Relaxed structures: Sr2NiTeO6

A uniaxial stress strained Sr2NiTeO6 along [001]. Positive strain is tensile. Indices refer to the conventional cell of the ordered crystal (I4/m). The atoms and the rest of the lattice relaxed, so that the only stress is the imposed one.

Sr2NiTeO6 (I4/m), -1% uniaxial strain along [001], spin-polarized, not the ground state, relaxed in r2SCAN:
{"group": "I4/m", "cell": {"a": 5.567, "c": 7.953}, "sites": [["Ni", "2a", 0, 0, 0], ["O", "4e", 0, 0, 0.2585], ["O", "8h", 0.2016, 0.7195, 0.5], ["Sr", "4d", 0, 0.5, 0.25], ["Te", "2b", 0, 0, 0.5]]}

Sr2NiTeO6 (I4/m), -1% uniaxial strain along [001], spin-polarized, not the ground state, relaxed in PBE:
{"group": "I4/m", "cell": {"a": 5.609, "c": 8.106}, "sites": [["Ni", "2a", 0, 0, 0], ["O", "4e", 0, 0, 0.2586], ["O", "8h", 0.1943, 0.7099, 0.5], ["Sr", "4d", 0, 0.5, 0.25], ["Te", "2b", 0, 0, 0.5]]}

Sr2NiTeO6 (I4/m), -0.5% uniaxial strain along [001], spin-polarized, not the ground state, relaxed in r2SCAN:
{"group": "I4/m", "cell": {"a": 5.558, "c": 7.993}, "sites": [["Ni", "2a", 0, 0, 0], ["O", "4e", 0, 0, 0.2592], ["O", "8h", 0.2007, 0.7182, 0.5], ["Sr", "4d", 0, 0.5, 0.25], ["Te", "2b", 0, 0, 0.5]]}

Sr2NiTeO6 (I4/m), -0.5% uniaxial strain along [001], spin-polarized, not the ground state, relaxed in PBE:
{"group": "I4/m", "cell": {"a": 5.599, "c": 8.147}, "sites": [["Ni", "2a", 0, 0, 0], ["O", "4e", 0, 0, 0.2593], ["O", "8h", 0.1938, 0.7088, 0.5], ["Sr", "4d", 0, 0.5, 0.25], ["Te", "2b", 0, 0, 0.5]]}

Sr2NiTeO6 (I4/m), +0.5% uniaxial strain along [001], spin-polarized, not the ground state, relaxed in r2SCAN:
{"group": "I4/m", "cell": {"a": 5.541, "c": 8.073}, "sites": [["Ni", "2a", 0, 0, 0], ["O", "4e", 0, 0, 0.2606], ["O", "8h", 0.199, 0.7158, 0.5], ["Sr", "4d", 0, 0.5, 0.25], ["Te", "2b", 0, 0, 0.5]]}

Sr2NiTeO6 (I4/m), +0.5% uniaxial strain along [001], spin-polarized, not the ground state, relaxed in PBE:
{"group": "I4/m", "cell": {"a": 5.581, "c": 8.229}, "sites": [["Ni", "2a", 0, 0, 0], ["O", "4e", 0, 0, 0.2608], ["O", "8h", 0.1927, 0.7067, 0.5], ["Sr", "4d", 0, 0.5, 0.25], ["Te", "2b", 0, 0, 0.5]]}

Sr2NiTeO6 (I4/m), +1% uniaxial strain along [001], spin-polarized, not the ground state, relaxed in r2SCAN:
{"group": "I4/m", "cell": {"a": 5.532, "c": 8.113}, "sites": [["Ni", "2a", 0, 0, 0], ["O", "4e", 0, 0, 0.2613], ["O", "8h", 0.1982, 0.7146, 0.5], ["Sr", "4d", 0, 0.5, 0.25], ["Te", "2b", 0, 0, 0.5]]}

Sr2NiTeO6 (I4/m), +1% uniaxial strain along [001], spin-polarized, not the ground state, relaxed in PBE:
{"group": "I4/m", "cell": {"a": 5.572, "c": 8.27}, "sites": [["Ni", "2a", 0, 0, 0], ["O", "4e", 0, 0, 0.2616], ["O", "8h", 0.1921, 0.7057, 0.5], ["Sr", "4d", 0, 0.5, 0.25], ["Te", "2b", 0, 0, 0.5]]}

Sr2NiTeO6 (I4/m), +1% uniaxial strain along [001], other dimensions held, spin-polarized, not the ground state, relaxed in r2SCAN:
{"group": "I4/m", "cell": {"a": 5.548, "c": 8.113}, "sites": [["Ni", "2a", 0, 0, 0], ["O", "4e", 0, 0, 0.2612], ["O", "8h", 0.1984, 0.7153, 0.5], ["Sr", "4d", 0, 0.5, 0.25], ["Te", "2b", 0, 0, 0.5]]}

Sr2NiTeO6 (I4/m), +1% uniaxial strain along [001], other dimensions held, spin-polarized, not the ground state, relaxed in PBE:
{"group": "I4/m", "cell": {"a": 5.59, "c": 8.27}, "sites": [["Ni", "2a", 0, 0, 0], ["O", "4e", 0, 0, 0.2615], ["O", "8h", 0.1921, 0.7064, 0.5], ["Sr", "4d", 0, 0.5, 0.25], ["Te", "2b", 0, 0, 0.5]]}
